Relaxed structures: MgCu4Sn

In MgCu4Sn, every Cu atom was replaced by Ag or Au. Each began in the structure of MgCu4Sn, and the atoms and the lattice relaxed within its symmetry.

MgAu4Sn (F-43m), unstable to distortion according to a learned potential, relaxed in PBE (VASP):
{"group": "F-43m", "cell": {"a": 7.881}, "sites": [["Au", "16e", 0.1247, 0.1247, 0.6247], ["Mg", "4c", 0.25, 0.25, 0.25], ["Sn", "4a", 0, 0, 0]]}

MgAg4Sn (F-43m), held on the lattice of MgCu4Sn, relaxed in PBE (VASP):
{"group": "F-43m", "cell": {"a": 7.087}, "sites": [["Ag", "16e", 0.1248, 0.1248, 0.6248], ["Mg", "4c", 0.25, 0.25, 0.25], ["Sn", "4a", 0, 0, 0]]}
